Computed properties of B6N5P (Cm)

The starting structure is that of BN (P6_3/mmc), with 1/6 of the N replaced by P in one ordered arrangement.

How was it computed?
PBE+D3(BJ): plane-wave DFT (VASP), gave the structure

Computing times, on virtual CPUs of a shared server
Method | k-points | One run
PBE+D3(BJ) (VASP) | 12×12×12 | 4.1 min on 8 CPUs
r2SCAN+D3(BJ) (VASP) | 12×12×12 | 7.2 min on 16 CPUs
One run is the wall time to compute the 12-atom cell from scratch, at fixed geometry with those k-points, plus any analysis of its bands, orbitals and charges, which differs between methods.

A machine-learned potential finds that this structure, once disturbed, distorts and gains at least 50 meV per atom. The density of states is a broadened average over interpolated bands, and can be 20% or more from the value at the Fermi level itself. The formation energy's elemental references include orthorhombic P.

Where are the atoms?
data_B6N5P
_symmetry_space_group_name_H-M 'Cm'
_symmetry_Int_Tables_number 8
_cell_length_a 13.114
_cell_length_b 2.569
_cell_length_c 8.754
_cell_angle_alpha 90
_cell_angle_beta 117.79
_cell_angle_gamma 90
loop_
_atom_site_label
_atom_site_fract_x
_atom_site_fract_y
_atom_site_fract_z
B1 0.7884 0 0.2293
B2 0.8849 0 0.744
B3 0.1212 0 0.2278
B4 0.2041 0 0.7785
B5 0.4555 0 0.2306
B6 0.5636 0 0.8318
N1 0.6752 0 0.2236
N2 0.6688 0 0.8173
N3 0.0102 0 0.2293
N4 0.0068 0 0.821
N5 0.3445 0 0.2322
P1 0.2769 0 0.6346

What does the calculation predict?
Method | Formation energy (eV/atom) | Volume per atom (Å³) | Density of states within 0.4 eV of E_F (states/eV per atom)
PBE+D3(BJ) | −0.853 | 10.87 | 0.11

It has no band gap in PBE+D3(BJ), and the states at the Fermi level are mainly B p.